Relaxed structures: SrMg3Ag2

Superlattices of SrMg3Ag2 and BaMg3Ag2 were built with (11-20) interfaces. Each has n planes of Sr and then n of Ba, and n was varied. Indices refer to the conventional cell of the ordered crystal (P6/mmm). Each stands free: its atoms and lattice relaxed, so the two kinds of layer share one in-plane lattice. The two pure crystals are given unstrained, in the same structure.

SrMg3Ag2 (P6/mmm), relaxed in PBEsol (VASP):
{"group": "P6/mmm", "cell": {"a": 5.989, "c": 4.539}, "sites": [["Ag", "2c", "1/3", "2/3", 0], ["Mg", "3g", 0, 0.5, 0.5], ["Sr", "1a", 0, 0, 0]]}

BaSrMg6Ag4 (Pmmm), 1 + 1 superlattice, relaxed in PBEsol (VASP):
{"group": "Pmmm", "cell": {"a": 4.568, "b": 6.036, "c": 10.46}, "sites": [["Ag", "2q", 0, 0, 0.3381], ["Ag", "2r", 0, 0.5, 0.1723], ["Ba", "1a", 0, 0, 0], ["Mg", "1d", 0.5, 0, 0.5], ["Mg", "1f", 0.5, 0.5, 0], ["Mg", "4v", 0.5, 0.2514, 0.2535], ["Sr", "1g", 0, 0.5, 0.5]]}

BaSrMg6Ag4 (Pmma), 2 + 2 superlattice, relaxed in PBEsol (VASP):
{"group": "Pmma", "cell": {"a": 10.457, "b": 4.553, "c": 12.122}, "sites": [["Ag", "4i", 0.0809, 0, 0.1208], ["Ag", "4i", 0.0862, 0, 0.6294], ["Ba", "2e", 0.25, 0, 0.3731], ["Mg", "2b", 0, 0.5, 0], ["Mg", "2d", 0, 0.5, 0.5], ["Mg", "2f", 0.25, 0.5, 0.1211], ["Mg", "2f", 0.25, 0.5, 0.6282], ["Mg", "4j", 0.0029, 0.5, 0.753], ["Sr", "2e", 0.25, 0, 0.8762]]}

BaMg3Ag2 (P6/mmm), relaxed in PBEsol (VASP):
{"group": "P6/mmm", "cell": {"a": 6.096, "c": 4.592}, "sites": [["Ag", "2c", "1/3", "2/3", 0], ["Ba", "1a", 0, 0, 0], ["Mg", "3g", 0, 0.5, 0.5]]}
